Crystal record: Ta2NbTiC2 (P3m1)

This crystal was built from Ta2NbAlC2 (P3m1; itself made from Ta3AlC2 by substitution) by replacing Al by Ti.

Method
We optimised the atoms and lattice with plane-wave PBE in GPAW, keeping the symmetry. For comparison we relaxed it with the machine-learned potential PET-OMAD-S.

Computing times, on virtual CPUs of a shared server
Method | k-points | One run
PBE (GPAW) | 11×11×2 | 2.9 min on 6 CPUs
PET-OMAD-S | n/a | under 1 s on 1 CPU
One run is the wall time to compute the 12-atom cell from scratch, at fixed geometry with those k-points, plus any analysis of its bands, orbitals and charges, which differs between methods.

The density of states is a broadened average over interpolated bands, and can be 20% or more from the value at the Fermi level itself. The formation energy's elemental references include diamond-cubic C.

Structure
The crystal is trigonal (P3m1). Its primitive cell in POSCAR format:
Ta2NbTiC2
1.0
1.5571 2.697 0
1.5571 -2.697 0
0 0 -19.8045
C Ti Nb Ta
4 2 2 4
Direct
0.6667 0.3333 0.4326
0.6667 0.3333 0.0668
0.3333 0.6667 0.5675
0.3333 0.6667 0.9332
0 0 0.25
0 0 0.7506
0.6667 0.3333 0.6287
0 0 0.5002
0.3333 0.6667 0.13
0.3333 0.6667 0.3704
0.6667 0.3333 0.8699
0 0 0.0001

Stability
At 0 K, PET-OMAD-S finds no imaginary vibration in a supercell of 48 atoms.

Properties
Formation energy (eV/atom): PBE gives −0.478, PET-OMAD-S gives −0.506
Volume per atom (Å³): PBE gives 13.86, PET-OMAD-S gives 13.45
Bulk modulus (GPa): PET-OMAD-S gives 193
Density of states within 0.4 eV of E_F (states/eV per atom): PBE gives 0.69

It has no band gap in PBE, and the states at the Fermi level are mainly Ti d and Ta d.